Relaxed structures: CuCl3

A uniaxial stress strained CuCl3 along [001]. Positive strain is tensile. The atoms and the rest of the lattice relaxed, so that the only stress is the imposed one.

CuCl3 (C2/m), spin-polarized, relaxed in r2SCAN+D3(BJ):
{"group": "C2/m", "cell": {"a": 5.953, "b": 10.282, "c": 5.975, "beta": 108.71}, "sites": [["Cl", "4i", 0.2172, 0, 0.2376], ["Cl", "8j", 0.2476, 0.1777, 0.7679], ["Cu", "4g", 0, 0.1665, 0]]}

CuCl3 (C2/m), spin-polarized, relaxed in rVV10:
{"group": "C2/m", "cell": {"a": 6.057, "b": 10.429, "c": 5.87, "beta": 109.35}, "sites": [["Cl", "4i", 0.221, 0, 0.2508], ["Cl", "8j", 0.247, 0.1757, 0.7602], ["Cu", "4g", 0, 0.1664, 0]]}

CuCl3 (C2/m), spin-polarized, relaxed in r2SCAN+D4:
{"group": "C2/m", "cell": {"a": 5.963, "b": 10.302, "c": 6.006, "beta": 108.6}, "sites": [["Cl", "4i", 0.2162, 0, 0.236], ["Cl", "8j", 0.2477, 0.1781, 0.769], ["Cu", "4g", 0, 0.1665, 0]]}

CuCl3 (C2/m), -1.2% uniaxial strain along [001], spin-polarized, relaxed in r2SCAN+D3(BJ):
{"group": "C2/m", "cell": {"a": 5.955, "b": 10.295, "c": 5.904, "beta": 108.16}, "sites": [["Cl", "4i", 0.2147, 0, 0.2395], ["Cl", "8j", 0.25, 0.3224, 0.2335], ["Cu", "4g", 0, 0.1664, 0]]}

CuCl3 (C2/m), -1.2% uniaxial strain along [001], spin-polarized, relaxed in rVV10:
{"group": "C2/m", "cell": {"a": 6.064, "b": 10.446, "c": 5.8, "beta": 108.71}, "sites": [["Cl", "4i", 0.2176, 0, 0.2529], ["Cl", "8j", 0.2499, 0.1755, 0.7594], ["Cu", "4g", 0, 0.1663, 0]]}

CuCl3 (C2/m), -1.2% uniaxial strain along [001], spin-polarized, relaxed in r2SCAN+D4:
{"group": "C2/m", "cell": {"a": 5.966, "b": 10.311, "c": 5.936, "beta": 108.06}, "sites": [["Cl", "4i", 0.2137, 0, 0.2378], ["Cl", "8j", 0.2499, 0.322, 0.2324], ["Cu", "4g", 0, 0.1664, 0]]}

CuCl3 (C2/m), -2.4% uniaxial strain along [001], spin-polarized, relaxed in r2SCAN+D3(BJ):
{"group": "C2/m", "cell": {"a": 5.957, "b": 10.311, "c": 5.833, "beta": 107.57}, "sites": [["Cl", "4i", 0.212, 0, 0.2414], ["Cl", "8j", 0.2472, 0.3225, 0.2348], ["Cu", "4g", 0, 0.1663, 0]]}

CuCl3 (C2/m), -2.4% uniaxial strain along [001], spin-polarized, relaxed in rVV10:
{"group": "C2/m", "cell": {"a": 6.07, "b": 10.467, "c": 5.73, "beta": 108.03}, "sites": [["Cl", "4i", 0.214, 0, 0.2551], ["Cl", "8j", 0.247, 0.3248, 0.2412], ["Cu", "4g", 0, 0.1662, 0]]}

CuCl3 (C2/m), -2.4% uniaxial strain along [001], spin-polarized, relaxed in r2SCAN+D4:
{"group": "C2/m", "cell": {"a": 5.969, "b": 10.325, "c": 5.864, "beta": 107.48}, "sites": [["Cl", "4i", 0.2108, 0, 0.2398], ["Cl", "8j", 0.2472, 0.3221, 0.2336], ["Cu", "4g", 0, 0.1664, 0]]}

CuCl3 (C2/m), -3.6% uniaxial strain along [001], spin-polarized, relaxed in r2SCAN+D3(BJ):
{"group": "C2/m", "cell": {"a": 5.961, "b": 10.327, "c": 5.762, "beta": 106.9}, "sites": [["Cl", "4i", 0.2089, 0, 0.2433], ["Cl", "8j", 0.2443, 0.3226, 0.2358], ["Cu", "4g", 0, 0.1662, 0]]}

CuCl3 (C2/m), -3.6% uniaxial strain along [001], spin-polarized, relaxed in rVV10:
{"group": "C2/m", "cell": {"a": 6.077, "b": 10.49, "c": 5.659, "beta": 107.27}, "sites": [["Cl", "4i", 0.21, 0, 0.2573], ["Cl", "8j", 0.2436, 0.3251, 0.2416], ["Cu", "4g", 0, 0.166, 0]]}

CuCl3 (C2/m), -3.6% uniaxial strain along [001], spin-polarized, relaxed in r2SCAN+D4:
{"group": "C2/m", "cell": {"a": 5.971, "b": 10.342, "c": 5.793, "beta": 106.82}, "sites": [["Cl", "4i", 0.2078, 0, 0.2417], ["Cl", "8j", 0.2443, 0.3223, 0.2347], ["Cu", "4g", 0, 0.1662, 0]]}

CuCl3 (C2/m), -3.6% uniaxial strain along [001], other dimensions held, spin-polarized, relaxed in r2SCAN+D3(BJ):
{"group": "C2/m", "cell": {"a": 5.93, "b": 10.283, "c": 5.76, "beta": 108.03}, "sites": [["Cl", "4i", 0.2156, 0, 0.2452], ["Cl", "8j", 0.2483, 0.3233, 0.2375], ["Cu", "4g", 0, 0.1662, 0]]}

CuCl3 (C2/m), -3.6% uniaxial strain along [001], other dimensions held, spin-polarized, relaxed in rVV10:
{"group": "C2/m", "cell": {"a": 6.033, "b": 10.429, "c": 5.659, "beta": 108.7}, "sites": [["Cl", "4i", 0.2194, 0, 0.2593], ["Cl", "8j", 0.2484, 0.326, 0.2438], ["Cu", "4g", 0, 0.166, 0]]}

CuCl3 (C2/m), -3.6% uniaxial strain along [001], other dimensions held, spin-polarized, relaxed in r2SCAN+D4:
{"group": "C2/m", "cell": {"a": 5.939, "b": 10.302, "c": 5.791, "beta": 107.94}, "sites": [["Cl", "4i", 0.2145, 0, 0.2435], ["Cl", "8j", 0.2482, 0.3229, 0.2364], ["Cu", "4g", 0, 0.1662, 0]]}
